Relaxed structures: Pb2SeTe

One point defect at a time was put into Pb2SeTe: Pb-on-Te antisite (site 3 of 3); Pb vacancy (site 1 of 6); Te interstitial. The perfect cell has 24 atoms. Its lattice was held, and the atoms relaxed.

Pb2SeTe (Pm), relaxed in PBE (VASP):
{"group": "Pm", "cell": {"a": 7.845, "b": 4.52, "c": 11.104, "beta": 90.3}, "sites": [["Pb", "1a", 0.0178, 0, 0.0041], ["Pb", "1a", 0.3394, 0, 0.3155], ["Pb", "1a", 0.6661, 0, 0.6659], ["Pb", "1b", 0.1743, 0.5, 0.673], ["Pb", "1b", 0.4915, 0.5, 0.0012], ["Pb", "1b", 0.8328, 0.5, 0.3153], ["Se", "1a", 0.3293, 0, 0.8457], ["Se", "1a", 0.6618, 0, 0.166], ["Se", "1b", 0.1629, 0.5, 0.1701], ["Te", "1a", 0.9977, 0, 0.5038], ["Te", "1b", 0.4963, 0.5, 0.4964], ["Te", "1b", 0.83, 0.5, 0.8431]]}

A neutral Pb-on-Te antisite (site 3 of 3) in Pb2SeTe (Pm), 24-atom cell, spin-polarized, relaxed in PBE (VASP):
24
Lattice="0 -9.0399 0 7.8445 -4.52 -0.0208 -0.0295 4.52 11.1039" pbc="T T T"
Pb 4.001 -6.78 -0.011
Se 5.252 -9.046 1.687
Te 1.306 -6.78 1.736
Se 5.252 -4.513 1.687
Te 1.317 -2.26 1.76
Pb 6.449 -6.78 3.557
Pb 6.484 -2.26 3.644
Pb 2.648 -9.02 3.661
Pb 2.648 -4.54 3.661
Te 0 -4.516 5.505
Te 0 -0.004 5.505
Pb 3.923 -6.78 5.602
Te 3.919 -2.26 5.591
Pb 5.15 -4.536 7.613
Pb 1.3 -2.26 7.565
Pb 5.15 0.016 7.613
Pb 1.313 2.26 7.649
Se 6.536 -6.78 9.236
Se 6.52 -2.26 9.189
Se 2.6 -4.507 9.286
Se 2.6 -0.013 9.286
Pb 7.702 -4.514 11.007
Pb 7.702 -0.006 11.007
Pb 3.981 -6.78 11.068

A neutral Pb vacancy (site 1 of 6) in Pb2SeTe (Pm), 24-atom cell, relaxed in PBE (VASP):
23
Lattice="0 -9.0399 0 7.8445 -4.52 -0.0208 -0.0295 4.52 11.1039" pbc="T T T"
Se 5.267 -9.04 1.774
Te 1.3 -6.815 1.753
Te 1.3 -2.225 1.753
Se 5.116 -4.52 1.884
Pb 2.627 -4.52 3.478
Pb 2.627 -9.04 3.647
Pb 6.445 -6.733 3.551
Pb 6.445 -2.307 3.551
Te 7.816 -9.04 5.592
Te 3.904 -6.82 5.604
Te 3.904 -2.219 5.604
Te 0.039 0 5.556
Pb 5.205 -4.52 7.601
Pb 1.279 -2.292 7.58
Pb 5.26 0 7.57
Pb 1.279 2.292 7.58
Se 6.486 -6.671 9.222
Se 6.486 -2.369 9.222
Se 2.768 -4.52 9.281
Se 2.623 0 9.341
Pb 3.973 -6.767 11.024
Pb 7.735 -4.52 10.983
Pb 3.973 -2.273 11.024

A neutral Te interstitial in Pb2SeTe (Pm), 24-atom cell, relaxed in PBE (VASP):
25
Lattice="0 -9.0399 0 7.8445 -4.52 -0.0208 -0.0295 4.52 11.1039" pbc="T T T"
Se 5.41 -9.128 1.736
Te 6.417 -5.167 1.746
Te 1.515 -6.863 1.771
Te 1.366 -2.265 1.783
Se 4.198 -3.692 1.964
Pb 6.493 -2.425 3.461
Pb 2.841 -9.154 3.557
Pb 6.633 -7.344 3.853
Pb 2.472 -4.774 3.98
Te 0.225 -0.087 5.476
Te 4.052 -2.325 5.641
Te 4.095 -6.891 5.679
Te 0.034 -4.782 5.966
Pb 5.495 -4.544 7.413
Pb 1.437 -2.276 7.463
Pb 1.436 1.92 7.55
Pb 5.235 -0.189 7.668
Se 3.012 -4.333 9.091
Se 6.674 -6.804 9.235
Se 6.751 -2.374 9.239
Se 2.723 -0.111 9.405
Pb 0.407 -4.487 10.548
Pb 4.03 -6.648 10.667
Pb 0.052 -0.088 11.043
Pb 4.188 -2.35 11.059
